Crystal record: NiTeO3 (Pnma)

The starting structure is Materials Project mp-1209810.

VASP relaxed the atoms and the lattice in PBE+U, with PBE PAW potentials (O, Ni_pv, Te), a 520 eV cutoff, Gaussian smearing of 0.05 eV, U = 6.2 eV on Ni d and 4×3×4 k-points along the computed cell's own vectors. r2SCAN was run once at that geometry, with no U, from the same starting spins. The spins are collinear and spin–orbit coupling is left out, so no moment has an orbital part. An atom's moment is the part within a sphere round it, so the atoms' moments needn't add up to the cell's. In a test, such moments on V to Ni lay typically 0.2 to 0.4 μB from measured ordered moments. In a test, a search of spin orders like the one below ended with antiparallel spins for three in four known antiferromagnets, and with parallel ones for seven in eight ferromagnets.

Computing times, on virtual CPUs of a shared Intel Xeon server
Method | k-points | Work | Runs | Total CPU time
PBE+U (VASP) | 4×3×4 | 1 cell of 20 atoms, relaxed | 6 | 78 min
r2SCAN (VASP) | 4×3×4 | 1 cell of 20 atoms, fixed geometry | 1 | 29 min
A total includes any relaxation, mostly from another method's geometry, and further runs for band edges, spin states, other properties or references, whose cells and meshes can differ.

The PBE+U formation energy is against the pure elements, each relaxed by the same method but with no U on Ni. It includes the fitted corrections of Wang et al. (2021) that the Materials Project uses: −0.687 eV for each O and −2.541 eV for each Ni. In a test on known compounds, such values lay typically 0.05 eV per atom from measured enthalpies, and over 0.18 in one case of ten. It doesn't show whether the crystal is stable against other compounds.

Property | Method and value
Net spin moment of the 20-atom cell | PBE+U gives 0.00 μB, r2SCAN gives 0.00 μB
Formation energy | PBE+U gives −1.388 eV/atom
Volume | PBE+U gives 11.96 Å³ per atom

In PBE+U the state given has antiparallel spins that cancel, and a gap at the computed k-points. Its spins started with sizes of 3 μB on Ni. The crystal was first relaxed from a start with parallel spins, and two other patterns of signs were then tried at that geometry. The lower lay 18 meV per atom of Ni below the first state, so it was relaxed in its turn and is the one given. The first had parallel spins, with a net moment of 8.00 μB for this cell. An order that wasn't tried may lie lower. The relaxation kept the symmetry of the atoms and their starting spins. Any distortions of under 0.02 Å were then averaged out.

The crystal is orthorhombic (Pnma). Its 20-atom cell in POSCAR format:
NiTeO3
1.0
6.0035 0 0
0 7.5373 0
0 0 5.2851
O Ni Te
12 4 4
Direct
0.0552 0.25 0.1575
0.9448 0.75 0.8425
0.4448 0.75 0.6575
0.5552 0.25 0.3425
0.1787 0.0632 0.6455
0.8213 0.9368 0.3545
0.3213 0.9368 0.1455
0.8213 0.5632 0.3545
0.6787 0.0632 0.8545
0.1787 0.4368 0.6455
0.6787 0.4368 0.8545
0.3213 0.5632 0.1455
0 0 0
0.5 0 0.5
0 0.5 0
0.5 0.5 0.5
0.9792 0.25 0.5138
0.0208 0.75 0.4862
0.5208 0.75 0.0138
0.4792 0.25 0.9862

Spin moments in μB, in the same order of atoms:
PBE+U: 0.00 0.00 0.00 0.00 0.00 0.00 0.00 0.00 0.00 0.00 0.00 0.00 1.78 −1.78 −1.78 1.78 0.00 0.00 0.00 0.00
r2SCAN: 0.00 0.00 0.00 0.00 0.00 0.00 0.00 0.00 0.00 0.00 0.00 0.00 1.65 −1.65 −1.65 1.65 0.00 0.00 0.00 0.00

The measured lattice constant c is 5.2143 Å (Martínez-Lope et al., 2011), while PBE+U gives 5.285 Å. The measured lattice constant a is 5.9588 Å (Martínez-Lope et al., 2011), while PBE+U gives 6.003 Å. The measured lattice constant b is 7.5028 Å (Martínez-Lope et al., 2011), while PBE+U gives 7.537 Å. The measured ordered moment along b of Ni is 1.88 μB at 2 K (Martínez-Lope et al., 2011; it includes the orbital moment), while PBE+U gives 1.78 μB.